Crystal record: NbZrWN3 (I4mm)

This crystal was modelled from HfZrCrN3 (I4mm; itself made from HfN by substitution) by replacing Hf by Nb, then replacing Cr by W.

How was it computed?
PBE: plane-wave DFT, gave the structure
MACE-MPA-0: machine-learned potential, relaxed for itself

Computing times, on virtual CPUs of a shared Intel Xeon (Granite Rapids) server
Method | k-points | One run
PBE | 7×7×7 | 91 s on 2 CPUs
r2SCAN | 7×7×7 | 1.8 min on 1 CPU
HSE06 | 4×4×4 | 7 min on 2 CPUs
MACE-MPA-0 | n/a | under 1 s on 1 CPU
One run is the wall time to compute the 12-atom cell from scratch, at fixed geometry with those k-points, plus any analysis of its bands, orbitals and charges, which differs between methods.

A machine-learned potential finds that this structure, once disturbed, distorts and gains at least 82 meV per atom. The density of states is a broadened average over interpolated bands, and can be 20% or more from the value at the Fermi level itself.

Where are the atoms?
Tetragonal, I4mm (No. 107), with a = 3.149 Å, c = 13.402 Å
N 2a (0, 0, 0.1682), 2a (0, 0, 0.8314), 2a (0, 0, 0.4997)
W 2a (0, 0, 0.6597)
Zr 2a (0, 0, 0.3331)
Nb 2a (0, 0, 0.0079)

What does the calculation predict?
Property | Method and value
Formation energy (eV/atom) | PBE gives −0.801, MACE-MPA-0 gives −0.949
Volume per atom (Å³) | PBE gives 11.08, MACE-MPA-0 gives 11.43
Bulk modulus (GPa) | MACE-MPA-0 gives 335
Density of states within 0.4 eV of E_F (states/eV per atom) | PBE gives 0.49

It has no band gap in PBE, and the states at the Fermi level are mainly W d and Nb d.

What is known of its stability?
At 0 K, MACE-MPA-0 finds it unstable, with imaginary vibration at the zone centre (down to 55i cm⁻¹).